Relaxed structures: ScZr3In3

Films of ScZr3In3 with (0001) faces were cut to different thicknesses. Each has the bulk's composition, and bare surfaces. Indices refer to the conventional cell of the ordered crystal (P63/m). The in-plane lattice was held at the bulk's, and all atoms relaxed.

ScZr3In3 (P63/m), relaxed in PBEsol:
{"group": "P6_3/m", "cell": {"a": 8.52, "c": 4.897}, "sites": [["In", "6h", 0.0811, 0.4622, 0.75], ["Sc", "2c", "1/3", "2/3", 0.25], ["Zr", "6h", 0.0116, 0.2251, 0.25]]}

ScZr3In3 (P63/m), relaxed in r2SCAN+rVV10:
{"group": "P6_3/m", "cell": {"a": 8.582, "c": 4.931}, "sites": [["In", "6h", 0.0806, 0.4618, 0.75], ["Sc", "2c", "1/3", "2/3", 0.25], ["Zr", "6h", 0.0105, 0.2256, 0.25]]}

The (0001) surface of ScZr3In3 (P63/m), 4.9 Å film, relaxed in r2SCAN:
14
Lattice="8.6187 0 0 -4.3094 7.464 0 0 0 15.4486" pbc="T T F"
In -1.391 3.409 6.379
In 2.052 4.555 6.379
In -0.661 6.964 6.379
Zr 6.787 0.162 6.537
Zr 1.056 1.505 6.537
Zr 5.085 5.797 6.537
Sc 4.309 2.488 6.72
Sc 0 4.976 8.729
Zr -0.775 1.667 8.911
Zr 3.253 5.959 8.911
Zr -2.478 7.302 8.911
In 4.971 0.5 9.07
In 2.257 2.909 9.07
In 5.7 4.055 9.07

The (0001) surface of ScZr3In3 (P63/m), 4.9 Å film, relaxed in PBEsol:
14
Lattice="8.52 0 0 -4.26 7.3785 0 0 0 15.4486" pbc="T T F"
In -1.351 3.393 6.39
In 1.997 4.512 6.39
In -0.646 6.852 6.39
Zr 6.708 0.188 6.558
Zr 1.069 1.476 6.558
Zr 5.004 5.715 6.558
Sc 4.26 2.46 6.691
Sc 0 4.919 8.757
Zr -0.744 1.663 8.89
Zr 3.191 5.903 8.89
Zr -2.448 7.191 8.89
In 4.906 0.527 9.059
In 2.263 2.867 9.059
In 5.611 3.985 9.059

The (0001) surface of ScZr3In3 (P63/m), 4.9 Å film, relaxed in r2SCAN+rVV10:
14
Lattice="8.5824 0 0 -4.2912 7.4326 0 0 0 15.4486" pbc="T T F"
In -1.375 3.407 6.384
In 2.028 4.538 6.384
In -0.653 6.92 6.384
Zr 6.757 0.169 6.536
Zr 1.059 1.497 6.536
Zr 5.058 5.767 6.536
Sc 4.291 2.478 6.7
Sc 0 4.955 8.749
Zr -0.767 1.665 8.913
Zr 3.232 5.936 8.913
Zr -2.466 7.264 8.913
In 4.944 0.513 9.064
In 2.263 2.894 9.064
In 5.666 4.025 9.064

The (0001) surface of ScZr3In3 (P63/m), 7.3 Å film, relaxed in r2SCAN:
21
Lattice="8.6187 0 0 -4.3094 7.464 0 0 0 17.8971" pbc="T T F"
In -1.37 3.457 6.362
In 2.001 4.549 6.362
In -0.631 6.923 6.362
Zr 6.769 0.142 6.457
Zr 1.048 1.531 6.457
Zr 5.111 5.791 6.457
Sc 4.309 2.488 6.761
In 5.041 0.44 8.949
Zr -0.863 1.685 8.949
In 2.17 2.879 8.949
In 5.717 4.145 8.949
Sc 0 4.976 8.949
Zr 3.281 5.874 8.949
Zr -2.418 7.369 8.949
Sc 4.309 2.488 11.136
Zr 6.769 0.142 11.44
Zr 1.048 1.531 11.44
Zr 5.111 5.791 11.44
In -1.37 3.457 11.535
In 2.001 4.549 11.535
In -0.631 6.923 11.535

The (0001) surface of ScZr3In3 (P63/m), 7.3 Å film, relaxed in PBEsol:
21
Lattice="8.52 0 0 -4.26 7.3785 0 0 0 17.8971" pbc="T T F"
In -1.331 3.423 6.364
In 1.961 4.514 6.364
In -0.63 6.82 6.364
Zr 6.68 0.166 6.528
Zr 1.064 1.511 6.528
Zr 5.037 5.702 6.528
Sc 4.26 2.46 6.72
In 4.945 0.467 8.949
Zr -0.825 1.666 8.949
In 2.192 2.863 8.949
In 5.643 4.049 8.949
Sc 0 4.919 8.949
Zr 3.23 5.831 8.949
Zr -2.404 7.26 8.949
Sc 4.26 2.46 11.177
Zr 6.68 0.166 11.369
Zr 1.064 1.511 11.369
Zr 5.037 5.702 11.369
In -1.331 3.423 11.533
In 1.961 4.514 11.533
In -0.63 6.82 11.533

The (0001) surface of ScZr3In3 (P63/m), 7.3 Å film, relaxed in r2SCAN+rVV10:
21
Lattice="8.5824 0 0 -4.2912 7.4326 0 0 0 17.8971" pbc="T T F"
In -1.356 3.448 6.371
In 1.983 4.534 6.371
In -0.627 6.883 6.371
Zr 6.738 0.15 6.459
Zr 1.052 1.523 6.459
Zr 5.084 5.76 6.459
Sc 4.291 2.478 6.751
In 5.013 0.448 8.949
Zr -0.855 1.679 8.949
In 2.172 2.867 8.949
In 5.688 4.118 8.949
Sc 0 4.955 8.949
Zr 3.264 5.853 8.949
Zr -2.41 7.333 8.949
Sc 4.291 2.478 11.146
Zr 6.738 0.15 11.438
Zr 1.052 1.523 11.438
Zr 5.084 5.76 11.438
In -1.356 3.448 11.526
In 1.983 4.534 11.526
In -0.627 6.883 11.526

The (0001) surface of ScZr3In3 (P63/m), 9.8 Å film, relaxed in r2SCAN:
28
Lattice="8.6187 0 0 -4.3094 7.464 0 0 0 20.3457" pbc="T T F"
In -1.346 3.492 6.377
In 1.958 4.552 6.377
In -0.612 6.884 6.377
Zr 6.773 0.154 6.471
Zr 1.056 1.522 6.471
Zr 5.099 5.788 6.471
Sc 4.309 2.488 6.634
In 5.005 0.537 8.933
Zr -0.881 1.674 8.886
In 2.272 2.861 8.933
In 5.651 4.066 8.933
Zr 3.3 5.864 8.886
Zr -2.42 7.39 8.886
Sc 0 4.976 8.978
Sc 4.309 2.488 11.368
In -1.342 3.398 11.412
In 2.037 4.603 11.412
In -0.695 6.927 11.412
Zr 6.729 0.074 11.46
Zr 1.009 1.6 11.46
Zr 5.19 5.79 11.46
Sc 0 4.976 13.712
Zr -0.79 1.676 13.875
Zr 3.253 5.942 13.875
Zr -2.463 7.31 13.875
In 4.921 0.58 13.969
In 2.351 2.912 13.969
In 5.656 3.972 13.969

The (0001) surface of ScZr3In3 (P63/m), 9.8 Å film, relaxed in PBEsol:
28
Lattice="8.52 0 0 -4.26 7.3785 0 0 0 20.3457" pbc="T T F"
In -1.311 3.447 6.397
In 1.931 4.52 6.397
In -0.62 6.791 6.397
Zr 6.689 0.175 6.538
Zr 1.067 1.499 6.538
Zr 5.024 5.705 6.538
Sc 4.26 2.46 6.646
In 4.932 0.544 8.944
Zr -0.848 1.662 8.909
In 2.265 2.835 8.944
In 5.583 3.999 8.944
Zr 3.245 5.813 8.909
Zr -2.397 7.282 8.909
Sc 0 4.919 8.978
Zr 6.657 0.096 11.437
Zr 1.015 1.565 11.437
Sc 4.26 2.46 11.368
In -1.323 3.38 11.402
In 1.995 4.543 11.402
Zr 5.108 5.717 11.437
In -0.672 6.834 11.402
Sc 0 4.919 13.7
Zr -0.764 1.674 13.807
Zr 3.193 5.88 13.807
Zr -2.429 7.204 13.807
In 4.88 0.588 13.949
In 2.329 2.859 13.949
In 5.571 3.932 13.949

The (0001) surface of ScZr3In3 (P63/m), 9.8 Å film, relaxed in r2SCAN+rVV10:
28
Lattice="8.5824 0 0 -4.2912 7.4326 0 0 0 20.3457" pbc="T T F"
In -1.333 3.484 6.391
In 1.941 4.537 6.391
In -0.608 6.845 6.391
Zr 6.742 0.16 6.475
Zr 1.059 1.514 6.475
Zr 5.072 5.759 6.475
Sc 4.291 2.478 6.637
In 4.98 0.54 8.937
Zr -0.873 1.669 8.891
In 2.269 2.85 8.937
In 5.625 4.043 8.937
Zr 3.283 5.842 8.891
Zr -2.409 7.355 8.891
Sc 0 4.955 8.987
Sc 4.291 2.478 11.359
In -1.333 3.39 11.409
In 2.022 4.583 11.409
In -0.689 6.892 11.409
Zr 6.701 0.078 11.455
Zr 1.008 1.591 11.455
Zr 5.165 5.764 11.455
Sc 0 4.955 13.709
Zr -0.781 1.674 13.87
Zr 3.232 5.919 13.87
Zr -2.451 7.272 13.87
In 4.899 0.588 13.955
In 2.351 2.896 13.955
In 5.624 3.949 13.955

The (0001) surface of ScZr3In3 (P63/m), 12.2 Å film, relaxed in r2SCAN:
35
Lattice="8.6187 0 0 -4.3094 7.464 0 0 0 22.7943" pbc="T T F"
In -1.363 3.494 6.371
In 1.965 4.537 6.371
In -0.602 6.897 6.371
Zr 6.776 0.132 6.473
Zr 1.035 1.53 6.473
Zr 5.117 5.802 6.473
Sc 4.309 2.488 6.623
In 5 0.546 8.932
Zr -0.87 1.687 8.879
In 2.282 2.861 8.932
In 5.646 4.057 8.932
Sc 0 4.976 8.923
Zr 3.283 5.867 8.879
Zr -2.413 7.374 8.879
Zr 6.722 0.07 11.397
Zr 1.009 1.608 11.397
Sc 4.309 2.488 11.397
In -1.295 3.435 11.397
In 1.982 4.625 11.397
Zr 5.197 5.787 11.397
In -0.687 6.868 11.397
In 5 0.546 13.862
Zr -0.87 1.687 13.916
In 2.282 2.861 13.862
In 5.646 4.057 13.862
Sc 0 4.976 13.872
Zr 3.283 5.867 13.916
Zr -2.413 7.374 13.916
Sc 4.309 2.488 16.171
Zr 6.776 0.132 16.322
Zr 1.035 1.53 16.322
Zr 5.117 5.802 16.322
In -1.363 3.494 16.424
In 1.965 4.537 16.424
In -0.602 6.897 16.424

The (0001) surface of ScZr3In3 (P63/m), 12.2 Å film, relaxed in PBEsol:
35
Lattice="8.52 0 0 -4.26 7.3785 0 0 0 22.7943" pbc="T T F"
In -1.33 3.455 6.412
In 1.933 4.5 6.412
In -0.603 6.803 6.412
Zr 6.693 0.152 6.539
Zr 1.045 1.506 6.539
Zr 5.042 5.72 6.539
Sc 4.26 2.46 6.646
Zr -0.841 1.671 8.905
Sc 0 4.919 8.944
Zr 3.233 5.815 8.905
Zr -2.393 7.271 8.905
In 4.932 0.554 8.957
In 2.274 2.83 8.957
In 5.574 3.994 8.957
Zr 6.659 0.083 11.397
Zr 1.003 1.57 11.397
Sc 4.26 2.46 11.397
In -1.277 3.406 11.397
In 1.949 4.569 11.397
Zr 5.119 5.725 11.397
In -0.672 6.782 11.397
In 4.932 0.554 13.838
In 2.274 2.83 13.838
In 5.574 3.994 13.838
Zr -0.841 1.671 13.889
Sc 0 4.919 13.85
Zr 3.233 5.815 13.889
Zr -2.393 7.271 13.889
Sc 4.26 2.46 16.148
Zr 6.693 0.152 16.256
Zr 1.045 1.506 16.256
Zr 5.042 5.72 16.256
In -1.33 3.455 16.382
In 1.933 4.5 16.382
In -0.603 6.803 16.382

The (0001) surface of ScZr3In3 (P63/m), 12.2 Å film, relaxed in r2SCAN+rVV10:
35
Lattice="8.5824 0 0 -4.2912 7.4326 0 0 0 22.7943" pbc="T T F"
In -1.349 3.485 6.388
In 1.948 4.522 6.388
In -0.599 6.859 6.388
Zr 6.744 0.138 6.482
Zr 1.039 1.523 6.482
Zr 5.091 5.772 6.482
Sc 4.291 2.478 6.627
In 4.975 0.55 8.939
Zr -0.863 1.683 8.888
In 2.28 2.849 8.939
In 5.619 4.034 8.939
Sc 0 4.955 8.937
Zr 3.265 5.844 8.888
Zr -2.402 7.338 8.888
Zr 6.694 0.072 11.397
Zr 1.007 1.599 11.397
Sc 4.291 2.478 11.397
In -1.289 3.425 11.397
In 1.97 4.604 11.397
Zr 5.173 5.761 11.397
In -0.681 6.837 11.397
In 4.975 0.55 13.855
Zr -0.863 1.683 13.907
In 2.28 2.849 13.855
In 5.619 4.034 13.855
Sc 0 4.955 13.858
Zr 3.265 5.844 13.907
Zr -2.402 7.338 13.907
Sc 4.291 2.478 16.167
Zr 6.744 0.138 16.312
Zr 1.039 1.523 16.312
Zr 5.091 5.772 16.312
In -1.349 3.485 16.406
In 1.948 4.522 16.406
In -0.599 6.859 16.406
